ZrPb2 (Cmcm)

ZrPb2 was built from ZrSi2 (Cmcm) by replacing Si by Ge, then replacing Ge by Pb.

Method
Structure relaxed by r2SCAN in our DFT code. Relaxed separately: the hybrid HSE06 (our DFT code), PBEsol (our DFT code) and the machine-learned potential MACE-MPA-0.

Computing times, on virtual CPUs of a shared AMD EPYC server
Method | k-points | One run
r2SCAN (our DFT code) | 9×9×5 | 76 s on 1 CPU
r2SCAN (VASP) | 9×9×5 | not given
PBEsol (our DFT code) | 9×9×5 | 44 s on 1 CPU
LAK (VASP) | 9×9×5 | not given
HSE06 (our DFT code) | 7×7×4 | 47 s on 4 CPUs
MACE-MPA-0 | n/a | under 1 s on 1 CPU
One run is the wall time to compute the 6-atom cell from scratch, at fixed geometry with those k-points, plus any analysis of its bands, orbitals and charges, which differs between methods.

HSE06 tends to make a metal's bands too wide and its moments too large, so a GGA is often nearer to measurement. The density of states is a broadened average over interpolated bands, and can be 20% or more from the value at the Fermi level itself.

Properties
Formation energy (eV/atom): r2SCAN gives −0.157, HSE06 gives −0.140, PBEsol gives −0.129, MACE-MPA-0 gives −0.043
Volume per atom (Å³): r2SCAN gives 25.40, HSE06 gives 25.07, PBEsol gives 24.64, MACE-MPA-0 gives 25.36
Bulk modulus (GPa): HSE06 gives 80, PBEsol gives 81, MACE-MPA-0 gives 72
Density of states at E_F (states/eV per atom): r2SCAN gives 0.36, HSE06 gives 0.29, PBEsol gives 0.38
Shear modulus (GPa): PBEsol gives 35, MACE-MPA-0 gives 30
Debye temperature from elasticity (K): PBEsol gives 202, MACE-MPA-0 gives 188
Highest phonon at Γ (cm⁻¹): r2SCAN gives 154, HSE06 gives 158, PBEsol gives 159, MACE-MPA-0 gives 135

It has no band gap in r2SCAN, and the states at the Fermi level are mainly Zr d and Pb p. It has none in HSE06 either.

Stability
At 0 K, r2SCAN finds no imaginary vibration at the zone centre, though MACE-MPA-0 finds a vibration that is very soft or unstable.

Structure
Orthorhombic, Cmcm (No. 63), with a = 4.313 Å, b = 16.152 Å, c = 4.376 Å
Pb 4c (0, 0.5699, 1/4), 4c (0, 0.2501, 1/4)
Zr 4c (0, 0.0993, 3/4)